Relaxed structures: Ca4Ag3Ge

Hydrostatic pressure was applied to Ca4Ag3Ge. The atoms and the lattice relaxed at each pressure.

Ca4Ag3Ge (R-3m), at 1.5 GPa, relaxed in r2SCAN (VASP):
{"group": "R-3m", "cell": {"a": 5.105, "c": 25.351}, "sites": [["Ag", "3a", 0, 0, 0], ["Ag", "6c", 0, 0, 0.2544], ["Ca", "6c", 0, 0, 0.1275], ["Ca", "6c", 0, 0, 0.3777], ["Ge", "3b", 0, 0, 0.5]]}

Ca4Ag3Ge (R-3m), at 1.5 GPa, relaxed in PBEsol (VASP):
{"group": "R-3m", "cell": {"a": 5.05, "c": 24.996}, "sites": [["Ag", "3a", 0, 0, 0], ["Ag", "6c", 0, 0, 0.2527], ["Ca", "6c", 0, 0, 0.1268], ["Ca", "6c", 0, 0, 0.3771], ["Ge", "3b", 0, 0, 0.5]]}

Ca4Ag3Ge (R-3m), at 3 GPa, relaxed in r2SCAN (VASP):
{"group": "R-3m", "cell": {"a": 5.058, "c": 25.102}, "sites": [["Ag", "3a", 0, 0, 0], ["Ag", "6c", 0, 0, 0.2539], ["Ca", "6c", 0, 0, 0.1273], ["Ca", "6c", 0, 0, 0.3775], ["Ge", "3b", 0, 0, 0.5]]}

Ca4Ag3Ge (R-3m), at 3 GPa, relaxed in PBEsol (VASP):
{"group": "R-3m", "cell": {"a": 5.004, "c": 24.768}, "sites": [["Ag", "3a", 0, 0, 0], ["Ag", "6c", 0, 0, 0.2524], ["Ca", "6c", 0, 0, 0.1267], ["Ca", "6c", 0, 0, 0.377], ["Ge", "3b", 0, 0, 0.5]]}

Ca4Ag3Ge (R-3m), at 4.5 GPa, relaxed in r2SCAN (VASP):
{"group": "R-3m", "cell": {"a": 5.016, "c": 24.882}, "sites": [["Ag", "3a", 0, 0, 0], ["Ag", "6c", 0, 0, 0.2534], ["Ca", "6c", 0, 0, 0.1271], ["Ca", "6c", 0, 0, 0.3774], ["Ge", "3b", 0, 0, 0.5]]}

Ca4Ag3Ge (R-3m), at 4.5 GPa, relaxed in PBEsol (VASP):
{"group": "R-3m", "cell": {"a": 4.964, "c": 24.563}, "sites": [["Ag", "3a", 0, 0, 0], ["Ag", "6c", 0, 0, 0.2521], ["Ca", "6c", 0, 0, 0.1266], ["Ca", "6c", 0, 0, 0.3769], ["Ge", "3b", 0, 0, 0.5]]}
